Orthorhombic ZrSi5C4Ge2 from first principles

This crystal was derived from SnSi5C4Ge2 (Pmm2; itself made from SiC by substitution) by replacing Sn by Zr.

We optimised the atoms and lattice with plane-wave PBE in GPAW, keeping the symmetry. For comparison we relaxed it with the machine-learned potential PET-OMat-S.

Computing times, on virtual CPUs of a shared server
Method | k-points | One run
PBE (GPAW) | 9×9×2 | 3 min on 2 CPUs
PET-OMat-S | n/a | under 1 s on 1 CPU
One run is the wall time to compute the 12-atom cell from scratch, at fixed geometry with those k-points, plus any analysis of its bands, orbitals and charges, which differs between methods.

The density of states is a broadened average over interpolated bands, and can be 20% or more from the value at the Fermi level itself. The formation energy's elemental references include diamond-cubic C. A review of the runs doubts the density of states, as the average over energy may be far from the value at the Fermi level itself, and can even change the other way.

Property | Method and value
Formation energy (eV/atom) | PBE gives 0.172, PET-OMat-S gives 0.140
Volume per atom (Å³) | PBE gives 14.60, PET-OMat-S gives 14.52
Bulk modulus (GPa) | PET-OMat-S gives 130
Density of states within 0.4 eV of E_F (states/eV per atom) | PBE gives 0.20

It has no band gap in PBE.

At 0 K, PET-OMat-S finds no imaginary vibration in a supercell of 48 atoms. In PBE it is unstable against its elements.

The crystal is orthorhombic (Pmm2). Its primitive cell in POSCAR format:
ZrSi5C4Ge2
1.0
3.3996 0 0
0 3.3897 0
0 0 15.2008
C Si Ge Zr
4 5 2 1
Direct
0.5 0.5 0.2014
0 0 0.3344
0.5 0.5 0.4677
0 0 0.6492
0.5 0 0.2696
0 0.5 0.4046
0 0.5 0.7067
0.5 0 0.9247
0 0.5 0.1356
0 0 0.0277
0.5 0.5 0.8198
0.5 0 0.5587